Relaxed structures from a DFT study of Ge on W's site in WSe2 (P63/mmc)

They can include metastable forms and reference structures, such as a clean host or a free molecule. Learned potentials proposed many of the starting structures, and made any amorphous part.

A periodic cell (GeSe36W17, charge -2), relaxed in r2SCAN+rVV10:
54
Lattice="9.9001 0 0 4.95 8.5737 0 0 0 13.1509" pbc="T T T"
Se 1.786 0.866 1.605
Se 5.02 0.959 1.579
Se 3.321 3.813 1.634
Se 9.905 3.963 1.605
Se 8.335 6.71 1.596
Se 11.599 6.716 1.588
Se 6.646 3.82 1.658
Se 4.987 6.682 1.659
Se 8.34 0.995 1.797
Ge 10.25 2.103 3.239
W 3.427 1.883 3.285
W 6.553 1.894 3.321
W 4.981 4.765 3.294
W 8.271 4.876 3.285
W 11.598 4.863 3.284
W 6.712 7.561 3.285
W 9.956 7.647 3.298
W 13.183 7.571 3.325
Se 1.748 0.873 4.922
Se 8.27 0.949 4.94
Se 3.314 3.811 4.943
Se 6.648 3.837 4.939
Se 9.892 3.914 4.922
Se 5.005 6.674 4.943
Se 4.989 0.956 5.023
Se 8.329 6.707 4.983
Se 11.579 6.688 5.016
Se 3.308 1.904 8.199
Se 6.612 1.902 8.195
Se 9.909 1.905 8.198
Se 4.959 4.762 8.199
Se 8.259 4.761 8.2
Se 11.557 4.761 8.199
Se 6.608 7.619 8.201
Se 9.91 7.622 8.204
Se 13.21 7.624 8.193
W 1.664 0.955 9.866
W 4.965 0.961 9.866
W 8.263 0.956 9.864
W 3.312 3.813 9.865
W 6.613 3.81 9.866
W 9.913 3.815 9.868
W 4.96 6.673 9.866
W 8.261 6.671 9.867
W 11.568 6.672 9.865
Se 3.308 1.905 11.532
Se 6.613 1.902 11.537
Se 9.908 1.904 11.534
Se 4.959 4.763 11.533
Se 8.256 4.762 11.532
Se 11.56 4.763 11.532
Se 6.607 7.621 11.533
Se 9.912 7.622 11.528
Se 13.209 7.626 11.535

A periodic cell (GeSe36W17, charge -2), relaxed in r2SCAN+rVV10:
54
Lattice="9.9001 0 0 4.95 8.5737 0 0 0 13.1509" pbc="T T T"
Se 8.172 0.866 1.53
Se 4.96 0.959 1.55
Se 9.971 3.997 1.531
Se 11.565 6.724 1.532
Se 3.316 3.79 1.647
Se 6.634 3.838 1.587
Se 5.021 6.674 1.628
Se 8.278 6.734 1.61
Se 1.593 1.018 1.849
Ge 9.551 2.144 3.128
W 6.542 1.909 3.236
W 8.283 4.827 3.238
W 11.598 4.905 3.25
W 13.18 7.529 3.247
W 3.429 1.856 3.324
W 4.979 4.76 3.27
W 6.67 7.588 3.335
W 9.956 7.659 3.272
Se 8.282 0.897 4.839
Se 3.311 3.821 4.912
Se 6.659 3.823 4.908
Se 10 3.866 4.856
Se 4.983 6.654 4.938
Se 8.332 6.661 4.948
Se 1.765 0.91 4.998
Se 5.039 0.953 5.004
Se 11.578 6.714 4.979
Se 3.299 1.905 8.158
Se 6.602 1.906 8.166
Se 9.899 1.907 8.163
Se 4.947 4.762 8.162
Se 8.251 4.762 8.165
Se 11.549 4.764 8.165
Se 6.598 7.621 8.159
Se 9.899 7.625 8.168
Se 13.2 7.625 8.165
W 1.655 0.956 9.825
W 4.95 0.962 9.831
W 8.255 0.96 9.833
W 3.303 3.811 9.831
W 6.602 3.817 9.83
W 9.903 3.817 9.833
W 4.955 6.673 9.831
W 8.25 6.674 9.829
W 11.555 6.675 9.832
Se 3.293 1.903 11.501
Se 6.599 1.908 11.498
Se 9.903 1.906 11.498
Se 4.947 4.764 11.499
Se 8.247 4.766 11.495
Se 11.552 4.765 11.495
Se 6.598 7.626 11.499
Se 9.898 7.623 11.493
Se 13.202 7.624 11.496

A periodic cell (GeSe76W37), relaxed in r2SCAN+rVV10:
114
Lattice="-11.5501 -8.5737 0 -13.2001 5.7158 0 -6.6001 0 -13.1509" pbc="T T T"
Se -16.355 -7.764 -11.67
Se -18.181 -4.481 -11.658
Se -14.81 -4.745 -11.59
Se -26.344 -1.918 -11.553
Se -19.817 -1.787 -11.561
Se -16.465 -1.824 -11.561
Se -16.427 3.764 -11.567
Se -24.698 -4.767 -11.509
Se -23.079 -1.923 -11.508
Se -13.177 -1.899 -11.514
Se -9.923 -1.911 -11.504
Se -24.737 0.942 -11.524
Se -11.518 0.937 -11.499
Se -21.468 0.972 -11.503
Se -18.133 0.982 -11.526
Se -14.808 0.96 -11.526
Se -19.83 3.8 -11.512
Se -21.387 -4.827 -11.414
Se -8.153 0.954 -11.252
Ge -17.676 -6.346 -10.177
W -14.797 -6.649 -9.932
W -26.381 -3.819 -9.87
W -13.197 -3.825 -9.873
W -16.425 -3.727 -9.925
W -19.797 -3.618 -9.862
W -24.737 -0.964 -9.855
W -18.14 -0.921 -9.869
W -14.837 -0.935 -9.86
W -19.791 1.913 -9.853
W -16.459 1.909 -9.865
W -18.087 4.665 -9.904
W -23.076 -3.812 -9.824
W -8.291 -1.051 -9.797
W -11.556 -0.954 -9.819
W -21.449 -0.932 -9.842
W -23.127 1.909 -9.838
W -13.184 1.903 -9.839
W -9.982 1.798 -9.706
Se -16.618 -7.671 -8.366
Se -18.177 -4.676 -8.313
Se -21.387 -4.754 -8.174
Se -14.864 -4.779 -8.231
Se -11.571 -4.781 -8.186
Se -26.426 -1.904 -8.213
Se -23.097 -1.9 -8.172
Se -16.485 -1.889 -8.204
Se -13.218 -1.934 -8.189
Se -19.789 -1.804 -8.155
Se -21.455 0.971 -8.183
Se -18.123 0.971 -8.2
Se -14.844 0.953 -8.184
Se -19.768 3.798 -8.193
Se -16.462 3.799 -8.192
Se -13.191 3.819 -8.182
Se -9.943 -1.946 -8.127
Se -11.651 0.911 -8.1
Se -8.382 0.87 -8.078
Se -18.15 -6.67 -4.957
Se -14.854 -6.672 -4.956
Se -11.552 -6.669 -4.951
Se -23.102 -3.812 -4.951
Se -19.798 -3.812 -4.956
Se -16.503 -3.814 -4.957
Se -13.203 -3.813 -4.953
Se -9.903 -3.813 -4.954
Se -21.453 -0.955 -4.954
Se -18.149 -0.954 -4.955
Se -14.851 -0.953 -4.953
Se -11.553 -0.953 -4.952
Se -8.249 -0.955 -4.957
Se -4.949 -0.95 -4.955
Se -19.799 1.905 -4.957
Se -16.5 1.907 -4.953
Se -9.903 1.903 -4.957
Se -14.852 4.764 -4.951
Se -13.204 1.907 -4.949
W -13.203 -7.621 -3.287
W -21.45 -4.765 -3.291
W -18.15 -4.766 -3.29
W -14.854 -4.768 -3.291
W -11.552 -4.764 -3.287
W -8.248 -4.764 -3.293
W -23.102 -1.906 -3.287
W -19.8 -1.907 -3.292
W -16.501 -1.909 -3.291
W -13.203 -1.906 -3.289
W -9.899 -1.906 -3.292
W -6.599 -1.906 -3.291
W -18.149 0.953 -3.291
W -14.853 0.952 -3.287
W -11.552 0.952 -3.289
W -8.251 0.951 -3.295
W -4.951 0.953 -3.288
W -16.501 3.812 -3.287
W -13.204 3.81 -3.286
Se -14.85 -6.67 -1.621
Se -11.552 -6.669 -1.621
Se -23.1 -3.815 -1.626
Se -19.8 -3.812 -1.628
Se -16.5 -3.814 -1.625
Se -13.207 -3.811 -1.627
Se -9.896 -3.81 -1.629
Se -6.599 -3.81 -1.628
Se -21.447 -0.951 -1.629
Se -18.15 -0.954 -1.628
Se -14.854 -0.954 -1.626
Se -11.55 -0.954 -1.627
Se -8.249 -0.953 -1.628
Se -4.952 -0.953 -1.625
Se -16.502 1.906 -1.624
Se -13.203 1.904 -1.622
Se -9.9 1.903 -1.628
Se -6.603 1.903 -1.626
Se -14.853 4.766 -1.618

A periodic cell (GeSe76W37, charge +2), relaxed in r2SCAN+rVV10:
114
Lattice="-11.5501 -8.5737 0 -13.2001 5.7158 0 -6.6001 0 -13.1509" pbc="T T T"
Se -9.968 -1.951 -11.558
Se -26.333 -1.941 -11.563
Se -19.804 -1.83 -11.562
Se -16.497 -1.835 -11.564
Se -11.611 0.921 -11.567
Se -16.443 3.774 -11.567
Se -16.412 -7.672 -11.476
Se -24.728 -4.769 -11.516
Se -21.423 -4.777 -11.497
Se -14.871 -4.78 -11.501
Se -18.149 -4.655 -11.477
Se -23.08 -1.906 -11.524
Se -13.217 -1.919 -11.519
Se -24.763 0.933 -11.528
Se -8.344 0.894 -11.475
Se -21.461 0.967 -11.526
Se -18.156 0.973 -11.517
Se -14.85 0.955 -11.523
Se -19.805 3.837 -11.498
Ge -18.15 -6.666 -9.866
W -14.701 -6.721 -9.86
W -26.394 -3.819 -9.858
W -23.078 -3.808 -9.857
W -13.207 -3.829 -9.858
W -19.826 -3.653 -9.856
W -16.47 -3.661 -9.859
W -8.373 -1.055 -9.858
W -24.739 -0.97 -9.858
W -11.567 -0.954 -9.858
W -21.44 -0.931 -9.857
W -18.149 -0.941 -9.857
W -14.866 -0.945 -9.858
W -23.125 1.895 -9.858
W -19.814 1.919 -9.858
W -16.488 1.919 -9.858
W -13.196 1.888 -9.857
W -10.05 1.853 -9.856
W -18.034 4.661 -9.858
Se -16.416 -7.672 -8.246
Se -21.422 -4.776 -8.215
Se -14.871 -4.781 -8.217
Se -11.563 -4.783 -8.189
Se -18.148 -4.659 -8.243
Se -9.968 -1.952 -8.157
Se -26.335 -1.94 -8.154
Se -23.081 -1.905 -8.191
Se -13.217 -1.92 -8.197
Se -19.804 -1.829 -8.152
Se -16.497 -1.836 -8.151
Se -8.342 0.895 -8.241
Se -21.461 0.968 -8.189
Se -18.156 0.973 -8.199
Se -14.85 0.955 -8.192
Se -19.805 3.837 -8.217
Se -13.18 3.806 -8.199
Se -11.612 0.92 -8.147
Se -16.443 3.775 -8.149
Se -18.149 -6.668 -4.954
Se -16.498 -3.81 -4.95
Se -8.251 -0.953 -4.952
Se -9.901 1.906 -4.951
Se -14.847 -6.669 -4.948
Se -11.548 -6.668 -4.942
Se -23.099 -3.809 -4.946
Se -19.799 -3.809 -4.95
Se -13.199 -3.812 -4.946
Se -9.901 -3.812 -4.944
Se -21.451 -0.952 -4.944
Se -18.149 -0.951 -4.945
Se -14.848 -0.951 -4.945
Se -11.551 -0.952 -4.945
Se -4.949 -0.953 -4.949
Se -19.801 1.906 -4.947
Se -16.5 1.906 -4.945
Se -13.2 1.908 -4.945
Se -14.849 4.764 -4.942
W -13.2 -7.621 -3.281
W -21.449 -4.763 -3.286
W -18.148 -4.763 -3.289
W -14.849 -4.763 -3.285
W -11.55 -4.763 -3.281
W -8.25 -4.763 -3.283
W -23.098 -1.905 -3.28
W -19.8 -1.905 -3.284
W -16.499 -1.906 -3.285
W -13.2 -1.906 -3.284
W -9.899 -1.905 -3.285
W -6.601 -1.905 -3.286
W -18.15 0.954 -3.284
W -14.85 0.954 -3.283
W -11.55 0.955 -3.285
W -8.249 0.953 -3.29
W -4.949 0.953 -3.288
W -16.5 3.811 -3.284
W -13.198 3.811 -3.282
Se -14.852 -6.668 -1.621
Se -11.549 -6.668 -1.616
Se -23.097 -3.811 -1.619
Se -19.797 -3.812 -1.627
Se -16.499 -3.812 -1.623
Se -13.201 -3.811 -1.619
Se -9.9 -3.808 -1.619
Se -6.601 -3.809 -1.622
Se -21.448 -0.953 -1.619
Se -18.149 -0.952 -1.623
Se -14.85 -0.952 -1.623
Se -11.549 -0.951 -1.625
Se -8.249 -0.95 -1.625
Se -4.951 -0.951 -1.626
Se -16.5 1.906 -1.622
Se -13.199 1.907 -1.62
Se -9.898 1.905 -1.626
Se -6.6 1.906 -1.628
Se -14.85 4.763 -1.619

A periodic cell (GeSe76W37, charge -2), relaxed in r2SCAN+rVV10:
114
Lattice="-11.5501 -8.5737 0 -13.2001 5.7158 0 -6.6001 0 -13.1509" pbc="T T T"
Se -16.501 -1.851 -11.55
Se -19.809 -1.835 -11.551
Se -16.447 3.776 -11.551
Se -16.423 -7.674 -11.468
Se -24.729 -4.775 -11.519
Se -21.439 -4.771 -11.508
Se -14.862 -4.774 -11.513
Se -18.161 -4.668 -11.468
Se -26.345 -1.935 -11.548
Se -23.079 -1.905 -11.523
Se -13.223 -1.92 -11.52
Se -9.958 -1.94 -11.546
Se -24.767 0.932 -11.524
Se -14.851 0.948 -11.532
Se -11.603 0.923 -11.549
Se -8.319 0.912 -11.457
Se -21.466 0.976 -11.524
Se -18.154 0.975 -11.518
Se -19.803 3.825 -11.508
W -14.732 -6.689 -9.86
Ge -18.106 -6.644 -9.857
W -26.379 -3.825 -9.861
W -23.081 -3.814 -9.861
W -13.214 -3.827 -9.86
W -19.846 -3.688 -9.861
W -16.456 -3.702 -9.861
W -24.734 -0.978 -9.861
W -11.577 -0.967 -9.86
W -8.332 -1.045 -9.86
W -21.442 -0.918 -9.861
W -18.151 -0.929 -9.861
W -14.869 -0.937 -9.861
W -23.139 1.9 -9.86
W -19.81 1.925 -9.861
W -16.476 1.907 -9.861
W -13.212 1.88 -9.861
W -10.017 1.881 -9.86
W -18.069 4.666 -9.861
Se -16.421 -7.675 -8.252
Se -18.16 -4.669 -8.255
Se -8.319 0.912 -8.261
Se -21.439 -4.77 -8.213
Se -14.862 -4.774 -8.208
Se -11.566 -4.784 -8.197
Se -26.345 -1.935 -8.173
Se -23.079 -1.905 -8.198
Se -16.502 -1.852 -8.171
Se -13.223 -1.92 -8.201
Se -9.958 -1.941 -8.175
Se -19.808 -1.835 -8.171
Se -14.851 0.948 -8.189
Se -11.603 0.924 -8.172
Se -21.466 0.976 -8.197
Se -18.154 0.975 -8.203
Se -19.802 3.825 -8.214
Se -16.447 3.776 -8.17
Se -13.179 3.799 -8.203
Se -18.148 -6.668 -4.959
Se -14.848 -6.669 -4.953
Se -19.8 -3.809 -4.956
Se -16.498 -3.811 -4.955
Se -18.15 -0.952 -4.951
Se -11.551 -0.954 -4.951
Se -8.251 -0.952 -4.958
Se -4.948 -0.952 -4.956
Se -19.801 1.905 -4.952
Se -16.499 1.906 -4.95
Se -9.9 1.906 -4.957
Se -11.549 -6.668 -4.945
Se -23.1 -3.808 -4.949
Se -13.199 -3.812 -4.949
Se -9.901 -3.812 -4.947
Se -21.452 -0.952 -4.948
Se -14.848 -0.953 -4.95
Se -13.2 1.908 -4.949
Se -14.848 4.765 -4.948
W -13.2 -7.62 -3.282
W -21.45 -4.763 -3.288
W -18.149 -4.762 -3.291
W -14.849 -4.764 -3.286
W -11.55 -4.763 -3.281
W -8.25 -4.763 -3.283
W -23.099 -1.905 -3.281
W -19.8 -1.905 -3.286
W -16.499 -1.906 -3.288
W -13.2 -1.907 -3.284
W -9.899 -1.905 -3.287
W -6.6 -1.904 -3.29
W -18.15 0.953 -3.287
W -14.849 0.953 -3.285
W -11.549 0.954 -3.288
W -8.249 0.953 -3.293
W -4.948 0.953 -3.29
W -16.499 3.812 -3.286
W -13.199 3.812 -3.283
Se -14.851 -6.669 -1.618
Se -11.55 -6.668 -1.614
Se -23.098 -3.81 -1.616
Se -19.799 -3.812 -1.624
Se -16.5 -3.811 -1.622
Se -13.2 -3.811 -1.616
Se -9.9 -3.809 -1.617
Se -6.599 -3.808 -1.621
Se -21.449 -0.953 -1.616
Se -18.149 -0.953 -1.623
Se -14.851 -0.952 -1.622
Se -11.548 -0.951 -1.622
Se -8.248 -0.951 -1.626
Se -4.951 -0.952 -1.624
Se -16.5 1.906 -1.622
Se -13.199 1.906 -1.62
Se -9.898 1.905 -1.626
Se -6.6 1.906 -1.627
Se -14.85 4.765 -1.616

A periodic cell (GeSe76W37, charge -1, atomic moments summing to 0.9 μB), relaxed in r2SCAN+rVV10:
114
Lattice="-11.5501 -8.5737 0 -13.2001 5.7158 0 -6.6001 0 -13.1509" pbc="T T T"
Se -16.354 -7.763 -11.639
Se -14.824 -4.75 -11.573
Se -18.185 -4.514 -11.642
Se -26.343 -1.922 -11.555
Se -19.817 -1.795 -11.56
Se -16.475 -1.832 -11.558
Se -16.428 3.759 -11.563
Se -24.71 -4.771 -11.512
Se -23.08 -1.91 -11.514
Se -13.185 -1.9 -11.515
Se -9.916 -1.899 -11.498
Se -24.744 0.946 -11.526
Se -11.526 0.936 -11.5
Se -21.467 0.98 -11.509
Se -18.139 0.984 -11.52
Se -14.816 0.952 -11.527
Se -19.833 3.814 -11.499
Se -21.419 -4.813 -11.45
Se -8.119 0.995 -11.214
Ge -17.657 -6.349 -10.102
W -14.777 -6.665 -9.918
W -26.38 -3.819 -9.869
W -13.201 -3.82 -9.872
W -16.443 -3.723 -9.914
W -19.825 -3.642 -9.877
W -24.74 -0.964 -9.86
W -18.143 -0.924 -9.869
W -14.843 -0.94 -9.859
W -19.8 1.916 -9.851
W -16.456 1.905 -9.862
W -18.077 4.654 -9.894
W -23.081 -3.807 -9.839
W -11.561 -0.956 -9.823
W -8.295 -1.028 -9.781
W -21.448 -0.921 -9.849
W -23.129 1.907 -9.843
W -13.191 1.894 -9.844
W -9.975 1.841 -9.738
Se -16.555 -7.685 -8.335
Se -18.192 -4.694 -8.303
Se -14.866 -4.777 -8.231
Se -11.571 -4.779 -8.192
Se -21.412 -4.745 -8.186
Se -26.406 -1.91 -8.204
Se -23.094 -1.896 -8.184
Se -16.495 -1.888 -8.199
Se -13.22 -1.931 -8.189
Se -19.794 -1.821 -8.168
Se -14.843 0.947 -8.183
Se -21.459 0.974 -8.184
Se -18.13 0.97 -8.201
Se -19.771 3.804 -8.19
Se -16.452 3.79 -8.186
Se -13.187 3.815 -8.191
Se -9.949 -1.947 -8.135
Se -11.628 0.92 -8.119
Se -8.385 0.874 -8.063
Se -18.151 -6.671 -4.954
Se -14.853 -6.672 -4.951
Se -19.8 -3.812 -4.952
Se -16.503 -3.814 -4.953
Se -18.15 -0.953 -4.95
Se -8.25 -0.955 -4.954
Se -4.949 -0.951 -4.95
Se -19.8 1.905 -4.952
Se -9.904 1.905 -4.953
Se -11.551 -6.669 -4.947
Se -23.103 -3.812 -4.947
Se -13.202 -3.812 -4.948
Se -9.902 -3.813 -4.949
Se -21.453 -0.954 -4.949
Se -14.851 -0.953 -4.949
Se -11.552 -0.953 -4.948
Se -16.501 1.907 -4.947
Se -13.204 1.908 -4.945
Se -14.852 4.764 -4.946
W -13.202 -7.62 -3.283
W -21.452 -4.765 -3.285
W -18.151 -4.766 -3.287
W -14.854 -4.767 -3.286
W -11.552 -4.764 -3.282
W -8.249 -4.764 -3.287
W -23.102 -1.906 -3.282
W -19.8 -1.906 -3.287
W -16.501 -1.909 -3.287
W -13.203 -1.906 -3.284
W -9.9 -1.905 -3.287
W -6.6 -1.906 -3.286
W -18.15 0.953 -3.285
W -14.853 0.953 -3.283
W -11.552 0.953 -3.285
W -8.252 0.951 -3.291
W -4.951 0.953 -3.284
W -16.501 3.812 -3.282
W -13.204 3.812 -3.28
Se -14.85 -6.67 -1.616
Se -11.552 -6.669 -1.616
Se -23.101 -3.814 -1.619
Se -19.8 -3.812 -1.623
Se -16.502 -3.814 -1.621
Se -13.206 -3.811 -1.622
Se -9.898 -3.81 -1.623
Se -6.6 -3.811 -1.621
Se -21.448 -0.952 -1.623
Se -18.15 -0.954 -1.623
Se -14.854 -0.954 -1.621
Se -11.551 -0.953 -1.622
Se -8.25 -0.952 -1.623
Se -4.952 -0.952 -1.619
Se -16.502 1.906 -1.618
Se -13.202 1.905 -1.618
Se -9.9 1.903 -1.623
Se -6.603 1.903 -1.622
Se -14.853 4.768 -1.613

A periodic cell (GeSe76W37, charge +1, atomic moments summing to 0.9 μB), relaxed in r2SCAN+rVV10:
114
Lattice="-11.5501 -8.5737 0 -13.2001 5.7158 0 -6.6001 0 -13.1509" pbc="T T T"
Se -9.964 -1.958 -11.559
Se -26.349 -1.95 -11.566
Se -19.809 -1.851 -11.559
Se -16.502 -1.854 -11.565
Se -11.607 0.914 -11.567
Se -16.457 3.767 -11.572
Se -16.429 -7.681 -11.481
Se -24.741 -4.78 -11.524
Se -21.445 -4.782 -11.514
Se -14.871 -4.788 -11.509
Se -18.159 -4.677 -11.484
Se -23.09 -1.915 -11.531
Se -13.22 -1.926 -11.526
Se -24.767 0.924 -11.53
Se -14.855 0.945 -11.528
Se -8.335 0.89 -11.483
Se -21.468 0.954 -11.534
Se -18.161 0.962 -11.524
Se -19.81 3.818 -11.508
Ge -18.143 -6.661 -9.859
W -14.715 -6.718 -9.864
W -26.402 -3.832 -9.864
W -23.096 -3.815 -9.864
W -13.212 -3.831 -9.864
W -19.847 -3.693 -9.863
W -16.476 -3.687 -9.864
W -8.36 -1.059 -9.864
W -24.749 -0.983 -9.864
W -14.867 -0.956 -9.864
W -11.57 -0.968 -9.864
W -21.45 -0.941 -9.864
W -18.149 -0.948 -9.864
W -23.129 1.886 -9.864
W -19.821 1.901 -9.864
W -16.496 1.908 -9.864
W -13.199 1.88 -9.864
W -10.038 1.866 -9.864
W -18.056 4.648 -9.863
Se -16.427 -7.683 -8.244
Se -21.445 -4.782 -8.213
Se -14.87 -4.789 -8.219
Se -11.567 -4.792 -8.198
Se -18.157 -4.676 -8.242
Se -9.964 -1.958 -8.169
Se -26.348 -1.949 -8.161
Se -23.09 -1.915 -8.196
Se -19.809 -1.851 -8.168
Se -16.501 -1.854 -8.162
Se -13.22 -1.926 -8.202
Se -14.855 0.945 -8.199
Se -11.607 0.914 -8.161
Se -8.336 0.89 -8.243
Se -21.467 0.954 -8.193
Se -18.161 0.962 -8.203
Se -19.81 3.818 -8.219
Se -16.456 3.767 -8.155
Se -13.19 3.794 -8.203
Se -18.148 -6.668 -4.957
Se -14.848 -6.669 -4.951
Se -19.8 -3.81 -4.953
Se -16.498 -3.811 -4.952
Se -8.25 -0.952 -4.956
Se -4.948 -0.952 -4.953
Se -19.8 1.906 -4.951
Se -9.9 1.906 -4.954
Se -11.549 -6.668 -4.946
Se -23.1 -3.809 -4.949
Se -13.199 -3.812 -4.949
Se -9.9 -3.812 -4.948
Se -21.451 -0.952 -4.948
Se -18.149 -0.952 -4.949
Se -14.848 -0.952 -4.949
Se -11.551 -0.952 -4.949
Se -16.499 1.906 -4.949
Se -13.201 1.908 -4.949
Se -14.848 4.764 -4.946
W -13.199 -7.62 -3.284
W -21.45 -4.762 -3.289
W -18.148 -4.764 -3.291
W -14.849 -4.764 -3.287
W -11.55 -4.763 -3.284
W -8.249 -4.763 -3.287
W -23.099 -1.905 -3.284
W -19.799 -1.905 -3.288
W -16.499 -1.906 -3.288
W -13.2 -1.906 -3.286
W -9.898 -1.905 -3.289
W -6.6 -1.904 -3.291
W -18.15 0.954 -3.288
W -14.849 0.954 -3.286
W -11.55 0.955 -3.289
W -8.249 0.953 -3.293
W -4.949 0.954 -3.29
W -16.499 3.811 -3.287
W -13.199 3.812 -3.285
Se -14.851 -6.669 -1.623
Se -11.549 -6.668 -1.619
Se -23.098 -3.81 -1.622
Se -19.798 -3.811 -1.628
Se -16.5 -3.812 -1.626
Se -13.199 -3.811 -1.622
Se -9.899 -3.809 -1.623
Se -6.6 -3.809 -1.625
Se -21.448 -0.952 -1.622
Se -18.149 -0.952 -1.626
Se -14.85 -0.952 -1.625
Se -11.549 -0.951 -1.627
Se -8.248 -0.951 -1.629
Se -4.951 -0.952 -1.628
Se -16.5 1.906 -1.625
Se -13.199 1.907 -1.623
Se -9.898 1.905 -1.628
Se -6.6 1.905 -1.629
Se -14.85 4.764 -1.621

A periodic cell (GeSe76W37), relaxed in r2SCAN+rVV10:
114
Lattice="-11.5501 -8.5737 0 -13.2001 5.7158 0 -6.6001 0 -13.1509" pbc="T T T"
Se -9.98 -1.961 -11.563
Se -19.814 -1.819 -11.556
Se -11.608 0.909 -11.572
Se -16.429 3.755 -11.575
Se -16.419 -7.7 -11.495
Se -24.72 -4.772 -11.517
Se -21.423 -4.792 -11.495
Se -14.853 -4.77 -11.534
Se -18.174 -4.654 -11.489
Se -26.361 -1.939 -11.542
Se -23.083 -1.907 -11.529
Se -16.503 -1.861 -11.543
Se -13.224 -1.921 -11.521
Se -24.768 0.922 -11.523
Se -14.847 0.947 -11.525
Se -8.349 0.88 -11.47
Se -21.46 0.978 -11.529
Se -18.156 0.976 -11.531
Se -19.808 3.855 -11.476
W -14.753 -6.658 -9.865
Ge -18.059 -6.621 -9.891
W -26.393 -3.842 -9.862
W -23.073 -3.808 -9.86
W -13.219 -3.832 -9.862
W -19.811 -3.665 -9.861
W -16.455 -3.738 -9.864
W -24.741 -0.986 -9.861
W -11.571 -0.967 -9.86
W -8.41 -1.048 -9.857
W -21.454 -0.919 -9.861
W -18.158 -0.92 -9.862
W -14.868 -0.946 -9.861
W -10.056 1.85 -9.856
W -23.133 1.892 -9.861
W -19.804 1.911 -9.861
W -16.492 1.906 -9.862
W -13.187 1.878 -9.861
W -17.993 4.679 -9.862
Se -18.174 -4.67 -8.253
Se -16.434 -7.696 -8.249
Se -21.423 -4.79 -8.222
Se -14.855 -4.773 -8.193
Se -11.569 -4.794 -8.199
Se -9.982 -1.963 -8.157
Se -26.366 -1.938 -8.183
Se -23.083 -1.907 -8.192
Se -16.503 -1.864 -8.181
Se -13.226 -1.923 -8.201
Se -19.813 -1.82 -8.167
Se -14.848 0.947 -8.197
Se -8.351 0.88 -8.243
Se -21.46 0.977 -8.193
Se -18.155 0.976 -8.192
Se -13.172 3.802 -8.205
Se -19.805 3.854 -8.244
Se -11.61 0.908 -8.147
Se -16.429 3.756 -8.149
Se -18.149 -6.668 -4.956
Se -19.799 -3.809 -4.952
Se -16.498 -3.81 -4.951
Se -8.252 -0.953 -4.956
Se -4.947 -0.952 -4.954
Se -19.801 1.906 -4.951
Se -9.901 1.906 -4.952
Se -14.847 -6.669 -4.95
Se -11.549 -6.668 -4.943
Se -23.099 -3.809 -4.948
Se -13.198 -3.811 -4.946
Se -9.901 -3.812 -4.945
Se -21.452 -0.952 -4.947
Se -18.149 -0.952 -4.95
Se -14.848 -0.952 -4.947
Se -11.552 -0.953 -4.945
Se -16.498 1.905 -4.948
Se -13.201 1.908 -4.946
Se -14.847 4.765 -4.946
W -13.199 -7.62 -3.282
W -21.448 -4.762 -3.287
W -18.147 -4.762 -3.29
W -14.848 -4.763 -3.285
W -11.549 -4.762 -3.28
W -8.248 -4.762 -3.285
W -23.098 -1.905 -3.281
W -19.799 -1.904 -3.287
W -16.498 -1.905 -3.287
W -13.2 -1.905 -3.282
W -9.898 -1.904 -3.286
W -6.6 -1.904 -3.291
W -18.149 0.954 -3.288
W -14.848 0.954 -3.284
W -11.549 0.955 -3.285
W -8.248 0.952 -3.293
W -4.948 0.954 -3.29
W -16.498 3.812 -3.286
W -13.198 3.813 -3.283
Se -14.852 -6.669 -1.621
Se -11.55 -6.669 -1.616
Se -23.097 -3.811 -1.619
Se -19.797 -3.811 -1.626
Se -16.499 -3.812 -1.623
Se -13.201 -3.81 -1.618
Se -9.898 -3.809 -1.62
Se -6.598 -3.808 -1.624
Se -21.447 -0.952 -1.62
Se -18.149 -0.952 -1.624
Se -14.851 -0.952 -1.622
Se -11.548 -0.951 -1.622
Se -8.247 -0.951 -1.626
Se -4.951 -0.952 -1.628
Se -16.5 1.905 -1.624
Se -13.199 1.907 -1.62
Se -9.896 1.904 -1.627
Se -6.6 1.905 -1.628
Se -14.851 4.764 -1.618
